Relaxed structures: Pd2Si

Biaxial strain was applied to Pd2Si in the (0001) plane. Positive strain is tensile. The atoms and the rest of the lattice relaxed, so that the only stress is the imposed one.

Pd2Si (P-62m), -1% biaxial strain in the (0001) plane, relaxed in LDA:
{"group": "P-62m", "cell": {"a": 6.351, "c": 3.482}, "sites": [["Pd", "3f", 0, 0.6056, 0], ["Pd", "3g", 0, 0.2639, 0.5], ["Si", "1a", 0, 0, 0], ["Si", "2d", "1/3", "2/3", 0.5]]}

Pd2Si (P-62m), -2% biaxial strain in the (0001) plane, relaxed in LDA:
{"group": "P-62m", "cell": {"a": 6.286, "c": 3.541}, "sites": [["Pd", "3f", 0, 0.2628, 0], ["Pd", "3g", 0, 0.6045, 0.5], ["Si", "1b", 0, 0, 0.5], ["Si", "2c", "1/3", "2/3", 0]]}

Pd2Si (P-62m), -3% biaxial strain in the (0001) plane, relaxed in LDA:
{"group": "P-62m", "cell": {"a": 6.222, "c": 3.6}, "sites": [["Pd", "3f", 0, 0.6035, 0], ["Pd", "3g", 0, 0.262, 0.5], ["Si", "1a", 0, 0, 0], ["Si", "2d", "1/3", "2/3", 0.5]]}

Pd2Si (P-62m), -3% biaxial strain in the (0001) plane, other dimensions held, relaxed in LDA:
{"group": "P-62m", "cell": {"a": 6.222, "c": 3.424}, "sites": [["Pd", "3f", 0, 0.2629, 0], ["Pd", "3g", 0, 0.6037, 0.5], ["Si", "1b", 0, 0, 0.5], ["Si", "2c", "1/3", "2/3", 0]]}
